Relaxed structures: CoNi2Si6

In CoNi2Si6, every Ni atom was replaced by Ru, Pd or Pt. Each began in the structure of CoNi2Si6, and the atoms and the lattice relaxed within its symmetry.

CoRu2Si6 (Immm), unstable to distortion according to a learned potential, relaxed in PBEsol (VASP):
{"group": "Immm", "cell": {"a": 3.656, "b": 6.159, "c": 11.01}, "sites": [["Co", "2a", 0, 0, 0], ["Ru", "4i", 0, 0, 0.3547], ["Si", "4h", 0, 0.291, 0.5], ["Si", "8l", 0, 0.2232, 0.1672]]}

CoRu2Si6 (Immm), unstable to distortion according to a learned potential, relaxed in PBE (CP2K):
{"group": "Immm", "cell": {"a": 3.68, "b": 6.233, "c": 11.106}, "sites": [["Co", "2a", 0, 0, 0], ["Ru", "4i", 0, 0, 0.3548], ["Si", "4h", 0, 0.2905, 0.5], ["Si", "8l", 0, 0.2225, 0.1673]]}

CoPd2Si6 (Immm), relaxed in PBE (CP2K):
{"group": "Immm", "cell": {"a": 3.934, "b": 5.786, "c": 11.896}, "sites": [["Co", "2a", 0, 0, 0], ["Pd", "4i", 0, 0, 0.3353], ["Si", "4h", 0, 0.2741, 0.5], ["Si", "8l", 0, 0.2353, 0.1581]]}

CoRu2Si6 (Immm), held on the lattice of CoNi2Si6, relaxed in PBEsol (VASP):
{"group": "Immm", "cell": {"a": 3.783, "b": 5.332, "c": 11.348}, "sites": [["Co", "2a", 0, 0, 0], ["Ru", "4i", 0, 0, 0.3495], ["Si", "4h", 0, 0.2863, 0.5], ["Si", "8l", 0, 0.2309, 0.1674]]}

CoRu2Si6 (Immm), held on the lattice of CoNi2Si6, relaxed in PBE (CP2K):
{"group": "Immm", "cell": {"a": 3.824, "b": 5.388, "c": 11.469}, "sites": [["Co", "2a", 0, 0, 0], ["Ru", "4i", 0, 0, 0.3507], ["Si", "4h", 0, 0.2878, 0.5], ["Si", "8l", 0, 0.2304, 0.1678]]}
